Relaxed structures: LiIrGa2

One point defect at a time was put into strained LiIrGa2: Li vacancy; Ir-on-Li antisite; Ir vacancy. The perfect cell has 32 atoms. Its lattice was held, and the atoms relaxed.

LiIrGa2 (I4/mmm), under +1.5% of biaxial strain in the (001) plane, relaxed in PBEsol (GPAW):
{"group": "I4/mmm", "cell": {"a": 4.33, "c": 5.888}, "sites": [["Ga", "4d", 0, 0.5, 0.25], ["Ir", "2a", 0, 0, 0], ["Li", "2b", 0, 0, 0.5]]}

A neutral Li vacancy in LiIrGa2 (I4/mmm), under +1.5% of biaxial strain in the (001) plane, 32-atom cell, relaxed in PBEsol (GPAW):
{"group": "I4/mmm", "cell": {"a": 8.66, "c": 11.776}, "sites": [["Ga", "16n", 0, 0.2385, 0.1201], ["Ga", "16n", 0, 0.2534, 0.3739], ["Ir", "4d", 0, 0.5, 0.25], ["Ir", "4e", 0, 0, 0.2551], ["Ir", "8h", 0.2471, 0.2471, 0.5], ["Li", "2b", 0, 0, 0.5], ["Li", "4c", 0, 0.5, 0], ["Li", "8f", 0.25, 0.25, 0.25]]}

A neutral Ir-on-Li antisite in LiIrGa2 (I4/mmm), under +1.5% of biaxial strain in the (001) plane, 32-atom cell, relaxed in PBEsol (GPAW):
{"group": "I4/mmm", "cell": {"a": 8.66, "c": 11.776}, "sites": [["Ga", "16n", 0, 0.2471, 0.3772], ["Ga", "16n", 0, 0.2507, 0.1264], ["Ir", "2a", 0, 0, 0], ["Ir", "4d", 0, 0.5, 0.25], ["Ir", "4e", 0, 0, 0.2496], ["Ir", "8h", 0.2458, 0.2458, 0], ["Li", "2b", 0, 0, 0.5], ["Li", "4c", 0, 0.5, 0], ["Li", "8f", 0.25, 0.25, 0.25]]}

A neutral Ir vacancy in LiIrGa2 (I4/mmm), under +1.5% of biaxial strain in the (001) plane, 32-atom cell, relaxed in PBEsol (GPAW):
{"group": "I4/mmm", "cell": {"a": 8.66, "c": 11.776}, "sites": [["Ga", "16n", 0, 0.2506, 0.1248], ["Ga", "16n", 0, 0.2512, 0.3744], ["Ir", "2b", 0, 0, 0.5], ["Ir", "4c", 0, 0.5, 0], ["Ir", "8f", 0.25, 0.25, 0.25], ["Li", "4d", 0, 0.5, 0.25], ["Li", "4e", 0, 0, 0.2532], ["Li", "8h", 0.2467, 0.2467, 0.5]]}
